Computed properties of La2PdCdSb2O2 (P-4m2)

This crystal was modelled from La2PdZnAs2O2 (P-4m2) by replacing As by Sb, then replacing Zn by Cd.

r2SCAN: meta-GGA DFT (VASP), gave the structure
HSE06: hybrid DFT (VASP), at the r2SCAN geometry
PBEsol: plane-wave DFT (VASP), relaxed for itself
MACE-MPA-0: machine-learned potential, relaxed for itself

Computing times, on virtual CPUs of a shared Intel Xeon server
Method | k-points | One run
r2SCAN (VASP) | 9×9×4 | not given
PBEsol (VASP) | 9×9×4 | not given
MS-PBEl (VASP) | 9×9×4 | not given
HSE06 (VASP) | 8×8×4 | not given
MACE-MPA-0 | n/a | under 1 s on 1 CPU
PBEsol+DMFT (w2dynamics) | 8×8×4 | 9.4 min on 8 CPUs
One run is the wall time to compute the 8-atom cell from scratch, at fixed geometry with those k-points, plus any analysis of its bands, orbitals and charges, which differs between methods. HSE06 (VASP) takes its exact exchange from every second k-point along each axis. DMFT's k-points and times are for primitive cells, which can have fewer atoms, and one run covers its bands and all the iterations of its loop.

HSE06 tends to make a metal's bands too wide and its moments too large, so a GGA is often nearer to measurement. The density of states is a broadened average over interpolated bands, and can be 20% or more from the value at the Fermi level itself.

Formation energy (eV/atom): r2SCAN gives −1.971, PBEsol gives −1.813, MACE-MPA-0 gives −1.856
Volume per atom (Å³): r2SCAN gives 22.13, PBEsol gives 21.29, MACE-MPA-0 gives 21.74
Bulk modulus (GPa): MACE-MPA-0 gives 71
Density of states at E_F (states/eV per atom): r2SCAN gives 0.29, HSE06 gives 0.19, PBEsol gives 0.31

It has no band gap in r2SCAN, and the states at the Fermi level are mainly Pd d and Sb p. It has none in HSE06 either. Dynamical mean-field theory (PBEsol+DMFT in w2dynamics; U = 5.2 eV and J = 0.7 eV on Pd d; a static U of 8 eV on O p and 2 eV on Sb p; no 4f states) describes the paramagnet at 600 K. Such results depend on U and J, and some true Mott insulators stay metals. The paramagnet is a Fermi liquid. It has a mass enhancement of 1.0 and no large unscreened d moment.

At 0 K, MACE-MPA-0 finds no imaginary vibration in a supercell of 32 atoms.

The crystal is tetragonal, P-4m2 (No. 115), with a = 4.159 Å, c = 10.234 Å. Its sites are O 1c (1/2, 1/2, 1/2), 1d (0, 0, 1/2); Cd 1b (1/2, 1/2, 0); Sb 2g (1/2, 0, 0.1855); Pd 1a (0, 0, 0); La 2g (0, 1/2, 0.3845).